Crystal record: La2Co5PtAl4 (Cmmm)

La2Co5PtAl4 was derived from LaPt3Al2 (P6/mmm) by replacing 83.3% of the Pt by Co in an ordered pattern.

The DFT code relaxed the cell in PBEsol, with the DFT code's soft PAW datasets, plane waves to 420 eV, Gaussian smearing of 0.1 eV. A copy was also relaxed with the machine-learned potential PET-OMat-S and r2SCAN.

Computing times, on virtual CPUs of a shared AMD EPYC server
Method | k-points | One run
PBEsol | 7×7×4 | 2.4 min on 1 CPU
r2SCAN | 7×7×4 | 2.9 min on 1 CPU
PET-OMat-S | n/a | under 1 s on 1 CPU
PBEsol+DMFT (w2dynamics) | 8×8×4 | not given
One run is the wall time to compute the 12-atom cell from scratch, at fixed geometry with those k-points, plus any analysis of its bands, orbitals and charges, which differs between methods. DMFT's k-points and times are for primitive cells, which can have fewer atoms, and one run covers its bands and all the iterations of its loop.

The density of states is a broadened average over interpolated bands, and can be 20% or more from the value at the Fermi level itself. The spins were started parallel, and another order may lie lower.

The crystal is orthorhombic (Cmmm). Its primitive cell in POSCAR format:
La2Co5PtAl4
1.0
0 2.7341 -4.6223
0 2.636 4.5656
7.5145 0 0
Al La Co Pt
4 2 5 1
Direct
0.3474 0.6737 0.0049
0.3474 0.6737 0.4951
0.6526 0.3263 0.0049
0.6526 0.3263 0.4951
0 0 0.0071
0 0 0.4929
0.5 0 0.25
0.5 0 0.75
0.5 0.5 0.25
0.5 0.5 0.75
0 0.5 0.25
0 0.5 0.75

Formation energy (eV/atom): PBEsol gives −0.463, PET-OMat-S gives −0.485
Spin moment per atom (μB): PBEsol gives 0.03, r2SCAN gives 0.29
Volume per atom (Å³): PBEsol gives 15.45, PET-OMat-S gives 16.07
Bulk modulus (GPa): PBEsol gives 136, PET-OMat-S gives 121
Density of states within 0.4 eV of E_F (states/eV per atom): PBEsol gives 0.98, r2SCAN gives 0.65
Shear modulus (GPa): PBEsol gives 73, PET-OMat-S gives 63
Debye temperature from elasticity (K): PBEsol gives 406, PET-OMat-S gives 379

It has no band gap in PBEsol, and the states at the Fermi level are mainly Co d. Dynamical mean-field theory (PBEsol+DMFT in w2dynamics; U = 7.3 eV and J = 0.88 eV on Co d; no 4f states) describes the paramagnet at 600 K. Such results depend on U and J. The paramagnet is a Fermi liquid. It has a mass enhancement of 1.6 and no large unscreened d moment.

At 0 K, PBEsol finds a vibration that is very soft or unstable, though r2SCAN finds no imaginary vibration at the zone centre.